AlAsO4 (C2)

AlAsO4 was built from GaAsO4 (C2221) by replacing Ga by Al, then rearranging the Al and As atoms into a pattern of space group C2.

How was it computed?
HSE06: hybrid DFT (VASP), gave the structure
r2SCAN: meta-GGA DFT (VASP), relaxed for itself

Computing times, on virtual CPUs of a shared Intel Xeon server
Method | k-points | One run
HSE06 (VASP) | 2×2×2 | 6.1 min on 16 CPUs
r2SCAN (VASP) | 3×3×3 | 5.1 min on 2 CPUs
MGGAC (VASP) | 3×3×3 | 5.2 min on 2 CPUs
DD-r2SCANH (VASP) | 2×2×2 | 5.4 min on 12 CPUs
One run is the wall time to compute the 24-atom cell from scratch, at fixed geometry with those k-points, plus any analysis of its bands, orbitals and charges, which differs between methods. One run of DD-r2SCANH (VASP) leaves out the run for its permittivity. Semilocal runs correct the energies, forces and stresses of HSE06 (VASP) for a coarse k-mesh, and a single run's time leaves them out.

The HSE06 k-mesh is coarse, which can put its gap about 0.05 eV off.

Where are the atoms?
data_AlAsO4
_symmetry_space_group_name_H-M 'C2'
_symmetry_Int_Tables_number 5
_cell_length_a 16.054
_cell_length_b 7.256
_cell_length_c 7.296
_cell_angle_alpha 90
_cell_angle_beta 116.78
_cell_angle_gamma 90
loop_
_atom_site_label
_atom_site_fract_x
_atom_site_fract_y
_atom_site_fract_z
O1 0.4714 0.3282 0.2758
O2 0.0303 0.2782 0.2069
O3 0.2819 0.2015 0.1183
O4 0.225 0.2003 0.4161
O5 0.1672 0.9143 0.1386
O6 0.1478 0.4522 0.5649
O7 0.1008 0.5487 0.0426
O8 0.102 0.0882 0.5682
Al1 0 0.4424 0
Al2 0 0.9371 0.5
As1 0.2524 0.0615 0.2557
Al3 0.3816 0.2418 0.0648
As2 0.1213 0.2452 0.429

What does the calculation predict?
Property | Method and value
Band gap (eV) | HSE06 gives 3.49, r2SCAN gives 2.18
Formation energy (eV/atom) | HSE06 gives −1.931, r2SCAN gives −2.020
Volume per atom (Å³) | HSE06 gives 15.81, r2SCAN gives 14.76

In HSE06 the valence edge is mainly O p; the conduction edge is mainly O p, As s and O s. The hybrid DD-r2SCANH in the program VASP disagrees on the band gap, giving 5.74 eV.

What has been measured?
A sample of this composition has been made, with a cell that fits P3121 (“The crystal structure of AlAsO4 at high pressure”, 1991).

What is known of its stability?
At 0 K, the machine-learned potential MACE-MPA-0 finds no imaginary vibration at the zone centre. In HSE06 another ordering, of space group C2221, lies 189 meV/atom lower.